Relaxed structures: GeSi5

Films of GeSi5 with (100) faces were cut to different thicknesses. Hydrogen caps every broken bond. Indices refer to the conventional cell of the ordered crystal (Imm2). On the cubic axes of the simpler crystal in which Si and Ge aren't told apart, (100) is of the type {110}. The in-plane lattice was held at the bulk's, and all atoms relaxed.

The (100) surface of GeSi5 (Imm2), 3.9 Å film, hydrogen-capped, relaxed in PBEsol (GPAW):
24
Lattice="11.6179 0 0 0 5.4753 0 0 0 17.4619" pbc="T T F"
H 0 2.254 6.487
H 1.969 4.593 6.55
H 9.649 4.593 6.55
H 3.858 2.253 6.573
H 7.76 2.253 6.573
H 5.809 4.631 6.565
Si 5.809 0.045 7.784
Ge 0 1.355 7.764
Si 3.871 1.36 7.79
Si 7.747 1.36 7.79
Si 1.965 5.472 7.776
Si 9.653 5.472 7.776
Si 3.844 2.735 9.686
Si 7.774 2.735 9.686
Si 0 2.783 9.678
Si 1.938 4.098 9.672
Ge 5.809 4.092 9.698
Si 9.679 4.098 9.672
H 0 1.894 10.897
H 3.84 1.856 10.912
H 7.778 1.856 10.912
H 1.951 4.99 10.889
H 9.667 4.99 10.889
H 5.809 4.992 10.975

The (100) surface of GeSi5 (Imm2), 5.8 Å film, hydrogen-capped, relaxed in PBEsol (GPAW):
30
Lattice="11.6179 0 0 0 5.4753 0 0 0 19.4" pbc="T T F"
H 0 2.246 6.493
H 5.809 4.644 6.536
H 3.841 2.255 6.568
H 7.777 2.255 6.568
H 1.964 4.587 6.566
H 9.654 4.587 6.566
Si 5.809 0.048 7.763
Ge 0 1.353 7.776
Si 3.869 1.362 7.787
Si 7.749 1.362 7.787
Si 1.966 5.469 7.792
Si 9.651 5.469 7.792
Si 3.85 2.722 9.7
Si 7.768 2.722 9.7
Si 0 2.777 9.7
Si 1.943 4.103 9.7
Ge 5.809 4.115 9.7
Si 9.675 4.103 9.7
Si 5.809 0.048 11.637
Ge 0 1.353 11.624
Si 3.869 1.362 11.613
Si 7.749 1.362 11.613
Si 1.966 5.469 11.608
Si 9.651 5.469 11.608
H 3.841 2.255 12.832
H 7.777 2.255 12.832
H 1.964 4.587 12.834
H 9.654 4.587 12.834
H 0 2.246 12.907
H 5.809 4.644 12.864

The (100) surface of GeSi5 (Imm2), 7.8 Å film, hydrogen-capped, relaxed in PBEsol (GPAW):
36
Lattice="11.6179 0 0 0 5.4753 0 0 0 21.3381" pbc="T T F"
H 0 2.234 6.478
H 5.809 4.654 6.531
H 3.841 2.259 6.577
H 7.777 2.259 6.577
H 1.972 4.584 6.569
H 9.646 4.584 6.569
Si 5.809 0.05 7.764
Ge 0 1.349 7.768
Si 3.868 1.364 7.794
Si 7.75 1.364 7.794
Si 1.969 5.468 7.793
Si 9.649 5.468 7.793
Si 3.847 2.721 9.711
Si 7.771 2.721 9.711
Si 0 2.776 9.69
Si 1.941 4.104 9.705
Ge 5.809 4.113 9.701
Si 9.677 4.104 9.705
Si 5.809 0.038 11.648
Ge 0 1.375 11.637
Si 3.868 1.367 11.633
Si 7.75 1.367 11.633
Si 1.962 5.458 11.627
Si 9.656 5.458 11.627
Si 3.84 2.73 13.545
Si 7.778 2.73 13.545
Si 1.941 4.101 13.544
Si 9.677 4.101 13.544
Si 0 2.788 13.574
Ge 5.809 4.087 13.571
H 3.837 1.846 14.769
H 7.781 1.846 14.769
H 0 1.916 14.807
H 1.968 4.996 14.761
H 9.65 4.996 14.761
H 5.809 4.972 14.86
